Relaxed structures: TaNb4VN6

A uniaxial stress strained TaNb4VN6 along [1-100]. Positive strain is tensile. Indices refer to the conventional cell of the ordered crystal (P-6). The atoms and the rest of the lattice relaxed, so that the only stress is the imposed one.

TaNb4VN6 (P-6), -1% uniaxial strain along [1-100], relaxed in r2SCAN (VASP):
{"group": "Pm", "cell": {"a": 5.144, "b": 5.739, "c": 5.145, "beta": 119.32}, "sites": [["N", "2c", 0.0597, 0.2534, 0.3313], ["N", "2c", 0.272, 0.2534, 0.9415], ["N", "2c", 0.6697, 0.2533, 0.7287], ["Nb", "1a", 0.9993, 0, 0.9998], ["Nb", "1b", 0.3331, 0.5, 0.6664], ["Nb", "2c", 0.6658, 0.2489, 0.3322], ["Ta", "1a", 0.3333, 0, 0.666], ["V", "1b", 0.9999, 0.5, 0.0002]]}

TaNb4VN6 (P-6), -1% uniaxial strain along [1-100], relaxed in PBEsol (VASP):
{"group": "Pm", "cell": {"a": 5.111, "b": 5.701, "c": 5.111, "beta": 119.31}, "sites": [["N", "2c", 0.0604, 0.2542, 0.3302], ["N", "2c", 0.2703, 0.2542, 0.9409], ["N", "2c", 0.6708, 0.2541, 0.7305], ["Nb", "1a", 0.9993, 0, 0.9998], ["Nb", "1b", 0.3331, 0.5, 0.6664], ["Nb", "2c", 0.6657, 0.25, 0.3322], ["Ta", "1a", 0.3333, 0, 0.666], ["V", "1b", 0.9998, 0.5, 0.0002]]}

TaNb4VN6 (P-6), +1% uniaxial strain along [1-100], relaxed in r2SCAN (VASP):
{"group": "Pm", "cell": {"a": 5.159, "b": 5.723, "c": 5.213, "beta": 119.66}, "sites": [["N", "2c", 0.3312, 0.2532, 0.0583], ["N", "2c", 0.7278, 0.253, 0.6689], ["N", "2c", 0.9423, 0.253, 0.2727], ["Nb", "1a", 0.9993, 0, 0.9995], ["Nb", "1b", 0.6665, 0.5, 0.3333], ["Nb", "2c", 0.3325, 0.2487, 0.6669], ["Ta", "1a", 0.6666, 0, 0.3339], ["V", "1b", 0, 0.5, 0.9998]]}

TaNb4VN6 (P-6), +1% uniaxial strain along [1-100], relaxed in PBEsol (VASP):
{"group": "Pm", "cell": {"a": 5.125, "b": 5.684, "c": 5.178, "beta": 119.66}, "sites": [["N", "2c", 0.3292, 0.2538, 0.271], ["N", "2c", 0.7288, 0.2539, 0.0589], ["N", "2c", 0.9404, 0.2538, 0.67], ["Nb", "1a", 0.0002, 0, 0.9994], ["Nb", "1b", 0.6669, 0.5, 0.3334], ["Nb", "2c", 0.3345, 0.2498, 0.6669], ["Ta", "1a", 0.6673, 0, 0.334], ["V", "1b", 0.9998, 0.5, 0.9997]]}

TaNb4VN6 (P-6), +2% uniaxial strain along [1-100], relaxed in r2SCAN (VASP):
{"group": "Pm", "cell": {"a": 5.14, "b": 5.716, "c": 5.247, "beta": 119.33}, "sites": [["N", "2c", 0.33, 0.2528, 0.2733], ["N", "2c", 0.7263, 0.2531, 0.058], ["N", "2c", 0.9407, 0.2528, 0.6685], ["Nb", "1a", 0.0003, 0, 0.999], ["Nb", "1b", 0.667, 0.5, 0.3332], ["Nb", "2c", 0.3355, 0.2485, 0.6671], ["Ta", "1a", 0.6679, 0, 0.3344], ["V", "1b", 0.9996, 0.5, 0.9996]]}

TaNb4VN6 (P-6), +2% uniaxial strain along [1-100], relaxed in PBEsol (VASP):
{"group": "Pm", "cell": {"a": 5.106, "b": 5.677, "c": 5.212, "beta": 119.32}, "sites": [["N", "2c", 0.3288, 0.2537, 0.2716], ["N", "2c", 0.7279, 0.2539, 0.0585], ["N", "2c", 0.9401, 0.2537, 0.6697], ["Nb", "1a", 0.0004, 0, 0.9989], ["Nb", "1b", 0.6671, 0.5, 0.3333], ["Nb", "2c", 0.3356, 0.2496, 0.6671], ["Ta", "1a", 0.668, 0, 0.3346], ["V", "1b", 0.9996, 0.5, 0.9994]]}

TaNb4VN6 (P-6), +2% uniaxial strain along [1-100], other dimensions held, relaxed in r2SCAN (VASP):
{"group": "Pm", "cell": {"a": 5.178, "b": 5.731, "c": 5.256, "beta": 119.51}, "sites": [["N", "2c", 0.3306, 0.2526, 0.2738], ["N", "2c", 0.7259, 0.2528, 0.0576], ["N", "2c", 0.9414, 0.2526, 0.6684], ["Nb", "1a", 0.0002, 0, 0.9993], ["Nb", "1b", 0.6668, 0.5, 0.3332], ["Nb", "2c", 0.3349, 0.2483, 0.667], ["Ta", "1a", 0.6675, 0, 0.3341], ["V", "1b", 0.9997, 0.5, 0.9998]]}

TaNb4VN6 (P-6), +2% uniaxial strain along [1-100], other dimensions held, relaxed in PBEsol (VASP):
{"group": "Pm", "cell": {"a": 5.145, "b": 5.692, "c": 5.222, "beta": 119.51}, "sites": [["N", "2c", 0.3293, 0.2535, 0.2721], ["N", "2c", 0.7276, 0.2536, 0.0581], ["N", "2c", 0.9409, 0.2534, 0.6696], ["Nb", "1a", 0.0002, 0, 0.9992], ["Nb", "1b", 0.667, 0.5, 0.3333], ["Nb", "2c", 0.335, 0.2495, 0.667], ["Ta", "1a", 0.6676, 0, 0.3342], ["V", "1b", 0.9997, 0.5, 0.9996]]}
